Relaxed structures: AuInCl4

In AuInCl4, every In atom was replaced by Al, Sc, Ga or Tl. Each began in the structure of AuInCl4, and the atoms and the lattice relaxed within its symmetry.

AuScCl4 (C2/m), held on the lattice of AuInCl4, relaxed in PBE+D3(BJ) (GPAW):
{"group": "C2/m", "cell": {"a": 11.69, "b": 3.799, "c": 7.031, "beta": 99.22}, "sites": [["Au", "2d", 0, 0.5, 0.5], ["Cl", "4i", 0.1067, 0, 0.3362], ["Cl", "4i", 0.1284, 0.5, 0.9261], ["Sc", "2a", 0, 0, 0]]}
